Computed properties of Cs2AuInBr6 (Pmn21)

The starting structure is that of CsPbBr3 (Pnma), with Pb replaced by equal parts of Au and In in one ordered arrangement.

Method
PBE: plane-wave DFT (VASP), gave the structure
HSE06@PBE: hybrid DFT (GPAW), at the PBE geometry
MACE-MPA-0: machine-learned potential, relaxed for itself

Computing times, on virtual CPUs of a shared server
Method | k-points | One run
PBE (VASP) | 5×2×1 | not given
r2SCAN+rVV10 (VASP) | 5×2×1 | not given
HSE06@PBE (GPAW) | 3×1×1 | 88 s on 6 CPUs
MACE-MPA-0 | n/a | under 1 s on 1 CPU
One run is the wall time to compute the 20-atom cell from scratch, at fixed geometry with those k-points, plus any analysis of its bands, orbitals and charges, which differs between methods.

A machine-learned potential finds that this structure, once disturbed, distorts and gains at least 71 meV per atom. The formation energy's elemental references include the Br2 molecule.

Structure
The crystal is orthorhombic (Pmn21). Its primitive cell in extended XYZ format, in Å:
20
Lattice="4.3608 0 0 0 10.9043 0 0 0 16.2224" pbc="T T T"
Br 2.18 3.006 6.708
Br 0 5.684 4.926
Br 2.18 0.65 15.764
Br 2.18 6.539 7.955
Br 0 10.254 7.653
Br 0 7.898 14.819
Br 2.18 5.221 13.037
Br 0 0.522 3.537
Br 2.18 6.929 1.716
Br 0 3.975 9.827
Br 0 4.365 16.066
Br 2.18 10.383 11.649
In 2.18 6.228 15.464
In 0 4.676 7.353
Cs 2.18 8.888 4.964
Cs 2.18 3.343 2.857
Cs 0 2.016 13.075
Cs 0 7.561 10.968
Au 0 0.555 0.997
Au 2.18 10.349 9.108

Properties
Property | Method and value
Band gap (eV) | PBE gives 0.57, HSE06@PBE gives 1.49
Formation energy (eV/atom) | PBE gives −1.126, MACE-MPA-0 gives −1.199
Volume per atom (Å³) | PBE gives 38.57, MACE-MPA-0 gives 37.62
Harmonic-mean electron mass (m_e) | PBE gives 0.481
Harmonic-mean hole mass (m_e) | PBE gives 1.69

In PBE the gap is direct; the valence edge is mainly Au d and Br p; the conduction edge is mainly In s and Br p.

Stability
At 0 K, MACE-MPA-0 finds a vibration that is very soft or unstable.